Relaxed structures: LuNiSb

Biaxial strain was applied to LuNiSb in the (111) plane. Positive strain is tensile. The atoms and the rest of the lattice relaxed, so that the only stress is the imposed one.

LuNiSb (F-43m), +1.2% biaxial strain in the (111) plane, relaxed in PBEsol (VASP):
{"group": "R3m", "cell": {"a": 4.425, "c": 10.623}, "sites": [["Lu", "3a", 0, 0, 0.4992], ["Ni", "3a", 0, 0, 0.7504], ["Sb", "3a", 0, 0, 0.0004]]}

LuNiSb (F-43m), +1.2% biaxial strain in the (111) plane, relaxed in LDA (GPAW):
{"group": "R3m", "cell": {"a": 4.368, "c": 10.482}, "sites": [["Lu", "3a", 0, 0, 0.5008], ["Ni", "3a", 0, 0, 0.2496], ["Sb", "3a", 0, 0, 0.9996]]}

LuNiSb (F-43m), +2.4% biaxial strain in the (111) plane, relaxed in PBEsol (VASP):
{"group": "R3m", "cell": {"a": 4.478, "c": 10.539}, "sites": [["Lu", "3a", 0, 0, 0.4983], ["Ni", "3a", 0, 0, 0.7508], ["Sb", "3a", 0, 0, 0.0009]]}

LuNiSb (F-43m), +2.4% biaxial strain in the (111) plane, relaxed in LDA (GPAW):
{"group": "R3m", "cell": {"a": 4.42, "c": 10.398}, "sites": [["Lu", "3a", 0, 0, 0.4983], ["Ni", "3a", 0, 0, 0.7507], ["Sb", "3a", 0, 0, 0.001]]}

LuNiSb (F-43m), +3.6% biaxial strain in the (111) plane, relaxed in PBEsol (VASP):
{"group": "R3m", "cell": {"a": 4.53, "c": 10.462}, "sites": [["Lu", "3a", 0, 0, 0.4974], ["Ni", "3a", 0, 0, 0.7511], ["Sb", "3a", 0, 0, 0.0015]]}

LuNiSb (F-43m), +3.6% biaxial strain in the (111) plane, relaxed in LDA (GPAW):
{"group": "R3m", "cell": {"a": 4.471, "c": 10.319}, "sites": [["Lu", "3a", 0, 0, 0.4974], ["Ni", "3a", 0, 0, 0.751], ["Sb", "3a", 0, 0, 0.0016]]}

LuNiSb (F-43m), +3.6% biaxial strain in the (111) plane, relaxed in r2SCAN (VASP):
{"group": "R3m", "cell": {"a": 4.566, "c": 10.556}, "sites": [["Lu", "3a", 0, 0, 0.4977], ["Ni", "3a", 0, 0, 0.7512], ["Sb", "3a", 0, 0, 0.0011]]}

LuNiSb (F-43m), +3.6% biaxial strain in the (111) plane, other dimensions held, relaxed in PBEsol (VASP):
{"group": "R3m", "cell": {"a": 4.53, "c": 10.711}, "sites": [["Lu", "3a", 0, 0, 0.4986], ["Ni", "3a", 0, 0, 0.7508], ["Sb", "3a", 0, 0, 0.0005]]}

LuNiSb (F-43m), +3.6% biaxial strain in the (111) plane, other dimensions held, relaxed in LDA (GPAW):
{"group": "R3m", "cell": {"a": 4.471, "c": 10.572}, "sites": [["Lu", "3a", 0, 0, 0.4986], ["Ni", "3a", 0, 0, 0.7508], ["Sb", "3a", 0, 0, 0.0006]]}
